Cu2GeSTe2 (Imm2)

The starting structure is a calculated one from the Open Quantum Materials Database.

How was it computed?
We optimised the atoms and lattice with plane-wave r2SCAN in our DFT code, keeping the symmetry. For comparison we relaxed it with the hybrid HSE06 (our DFT code), PBEsol (our DFT code) and the machine-learned potential PET-OMat-S.

Computing times, on virtual CPUs of a shared AMD EPYC server
Method | k-points | One run
r2SCAN (our DFT code) | 9×9×9 | 2.7 min on 1 CPU
r2SCAN (VASP) | 9×9×9 | not given
PBEsol (our DFT code) | 9×9×9 | 90 s on 1 CPU
r2SCAN+SOC (our DFT code) | 9×9×9 | 3.3 min on 2 CPUs
HSE06 (our DFT code) | 9×9×9 | 59 s on 16 CPUs
PET-OMat-S | n/a | under 1 s on 1 CPU
One run is the wall time to compute the 6-atom cell from scratch, at fixed geometry with those k-points, plus any analysis of its bands, orbitals and charges, which differs between methods.

The formation energy's elemental references include the S8 molecule. HSE06 tends to make a metal's bands too wide and its moments too large, so a GGA is often nearer to measurement. The density of states is a broadened average over interpolated bands, and can be 20% or more from the value at the Fermi level itself.

What does the calculation predict?
Formation energy (eV/atom): r2SCAN gives −0.178, HSE06 gives −0.210, PBEsol gives −0.129, PET-OMat-S gives −0.147
Volume per atom (Å³): r2SCAN gives 23.77, HSE06 gives 23.97, PBEsol gives 23.20, PET-OMat-S gives 24.37
Bulk modulus (GPa): PET-OMat-S gives 55
Density of states within 0.4 eV of E_F (states/eV per atom): r2SCAN gives 0.30, HSE06 gives 0.17, PBEsol gives 0.31

It has no band gap in r2SCAN, and the states at the Fermi level are mainly Te p and Cu d. It has none in HSE06 either.

What is known of its stability?
At 0 K, PET-OMat-S finds no imaginary vibration in a supercell of 24 atoms.

Where are the atoms?
{"space_group": "Imm2 (No. 44)", "abc_angstrom": [4.182, 12.251, 5.567], "angles": [90, 90, 90], "sites": [["S", "2b", 0.5, 0, 0.2662], ["Cu", "4d", 0, 0.3493, 0.0012], ["Ge", "2a", 0, 0, 0.0435], ["Te", "4d", 0, 0.1703, 0.7594]]}